Computed properties of W3NbRh2 (Fmm2)

This crystal was modelled from W3MoRh2 (Fmm2; itself made from Ta3MoCo2 by substitution) by replacing Mo by Nb.

Structure relaxed by r2SCAN in a DFT program. Relaxed separately: the hybrid HSE06.

Computing times, on virtual CPUs of a shared AMD EPYC server
Method | k-points | One run
r2SCAN | 10×10×10 | 1.9 min on 1 CPU
r2SCAN+SOC | 10×10×10 | 2.9 min on 2 CPUs
HSE06 | 8×8×8 | 59 s on 6 CPUs
One run is the wall time to compute the 6-atom cell from scratch, at fixed geometry with those k-points, plus any analysis of its bands, orbitals and charges, which differs between methods.

The plasma energy is the unscreened one, from the bands' slopes on the Fermi surface, which was sampled on a fine grid of its own, and not on the k-mesh. It is not the plasmon's energy, which is shifted by transitions between bands. Among metals that have been measured, Drude fits to optical data mostly come within 10% of such values for simple and noble metals. They are up to about 40% lower for transition metals and their compounds, and lower still for strongly correlated ones. The mean over directions is a root mean square. Spin-orbit coupling can matter with W: in tests on metals with 5d elements, it lowered the plasma energy by 5% typically and 17% at most. The product ρλ of resistivity and mean free path follows from the Fermi surface alone, which was sampled on a fine grid of its own, and not on the k-mesh. It assumes one mean free path λ for all electrons, and gives neither ρ nor λ by itself. The smaller it is, the less resistivity a thin film's or wire's surfaces add. As a guide to real films it is rough: among metals that have been measured, fits to resistivity against thickness match it for some, and are larger for most, at times tenfold. The mean over directions is a harmonic one. Spin-orbit coupling can matter with W: in tests on W and Pt, it raised ρλ by 10 to 25%. HSE06 tends to make a metal's bands too wide and its moments too large, so a GGA is often nearer to measurement.

{"space_group": "Fmm2 (No. 42)", "abc_angstrom": [5.064, 8.685, 8.736], "angles": [90, 90, 90], "sites": [["Nb", "4a", 0, 0, 0.848], ["Rh", "8b", 0.25, 0.25, 0.2499], ["W", "4a", 0, 0, 0.1509], ["W", "8c", 0, 0.3515, 0.0007]]}

Formation energy (eV/atom): r2SCAN gives 0.086, HSE06 gives 0.044
Volume per atom (Å³): r2SCAN gives 16.01, HSE06 gives 15.85
Drude plasma energy (mean over directions), in eV: r2SCAN gives 3.76
Resistivity times mean free path, ρλ (mean over directions), in 10⁻¹⁶ Ω m²: r2SCAN gives 11.6

It has no band gap in r2SCAN. It has none in HSE06 either.

At 0 K, PBEsol in a DFT program finds it unstable, with imaginary vibration at the zone centre (down to 40i cm⁻¹). In r2SCAN it is unstable against its elements.